Hexagonal CaFe2Ga6Al3 from first principles

The starting structure is that of CaCo2Al9 (P6/mmm), with Co replaced by Fe, and the Al on one of its sites replaced by Ga.

Method
VASP relaxed the atoms and the lattice in PBE, with PBE PAW potentials (Al, Ca_pv, Fe_pv, Ga_d), a 520 eV cutoff, Gaussian smearing of 0.1 eV and 8×3×2 k-points along the computed cell's own vectors. The spins are collinear and spin–orbit coupling is left out, so no moment has an orbital part. An atom's moment is the part within a sphere round it, so the atoms' moments needn't add up to the cell's. In a test, such moments on V to Ni lay typically 0.2 to 0.4 μB from measured ordered moments. In a test, a search of spin orders like the one below ended with antiparallel spins for three in four known antiferromagnets, and with parallel ones for seven in eight ferromagnets.

Computing times, on virtual CPUs of a shared server
Method | k-points | Work | Runs | Total CPU time
PBE (VASP) | 8×3×2 | 1 cell of 24 atoms, relaxed | 12 | 9.7 h
A total includes any relaxation, mostly from another method's geometry, and further runs for band edges, spin states, other properties or references, whose cells and meshes can differ.

A machine-learned potential finds that the relaxed structure, once disturbed, distorts and gains about 8 meV per atom or more. The PBE formation energy is against the pure elements, each relaxed by the same method, and has no fitted corrections. In a test on known compounds, such values lay typically 0.05 eV per atom from measured enthalpies, and over 0.18 in one case of ten. It doesn't show whether the crystal is stable against other compounds.

Structure
The crystal is hexagonal (P6/mmm). Its 24-atom cell in JSON:
{"lattice_angstrom": [[0.0, 0.0, 3.5745], [8.1002, 0.0, 0.0], [0.0, 14.0299, 0.0]], "species": ["Al", "Al", "Al", "Al", "Al", "Al", "Ca", "Ca", "Fe", "Fe", "Fe", "Fe", "Ga", "Ga", "Ga", "Ga", "Ga", "Ga", "Ga", "Ga", "Ga", "Ga", "Ga", "Ga"], "fractional": [[0.0, 0.5, 0.0], [0.0, 0.25, 0.25], [0.0, 0.75, 0.25], [0.0, 0.0, 0.5], [0.0, 0.75, 0.75], [0.0, 0.25, 0.75], [0.0, 0.0, 0.0], [0.0, 0.5, 0.5], [0.0, 0.0, 0.3333], [0.0, 0.5, 0.1667], [0.0, 0.5, 0.8333], [0.0, 0.0, 0.6667], [0.5, 0.0, 0.2014], [0.5, 0.6979, 0.1007], [0.5, 0.3021, 0.1007], [0.5, 0.1979, 0.3993], [0.5, 0.8021, 0.3993], [0.5, 0.5, 0.2986], [0.5, 0.5, 0.7014], [0.5, 0.1979, 0.6007], [0.5, 0.8021, 0.6007], [0.5, 0.6979, 0.8993], [0.5, 0.3021, 0.8993], [0.5, 0.0, 0.7986]]}

Spin moments in μB, in the same order of atoms:
PBE: 0.00 −0.01 −0.01 0.00 0.01 0.01 0.00 0.00 0.71 0.71 −0.71 −0.71 −0.01 0.00 0.00 0.00 0.00 −0.01 0.01 0.00 0.00 0.00 0.00 0.01

Results
Property | Method and value
Net spin moment of the 24-atom cell | PBE gives 0.00 μB
Formation energy | PBE gives −0.270 eV/atom
Volume | PBE gives 16.93 Å³ per atom

In PBE the state given has antiparallel spins that cancel, and no gap or one of under 0.1 eV. Its spins started with sizes of 3 μB on Fe. The cell was doubled to hold this order. The crystal was first relaxed from a start with parallel spins, and two other patterns of signs were then tried at that geometry. The lower lay 5 meV per atom of Fe below the first state, so it was relaxed in its turn and is the one given. The first had parallel spins, with a net moment of 2.03 μB for this cell. So small a difference leaves the true order open. The relaxation kept the symmetry of the atoms and their starting spins. Any distortions of under 0.02 Å were then averaged out.